Relaxed structures: VNbC2

In VNbC2, every Nb atom was replaced by Ti or Mo. Each began in the structure of VNbC2, and the atoms and the lattice relaxed within its symmetry.

VMoC2 (P4/mmm), held on the lattice of VNbC2, relaxed in PBE (GPAW):
{"group": "P4/mmm", "cell": {"a": 3.079, "c": 4.335}, "sites": [["C", "1b", 0, 0, 0.5], ["C", "1c", 0.5, 0.5, 0], ["Mo", "1a", 0, 0, 0], ["V", "1d", 0.5, 0.5, 0.5]]}
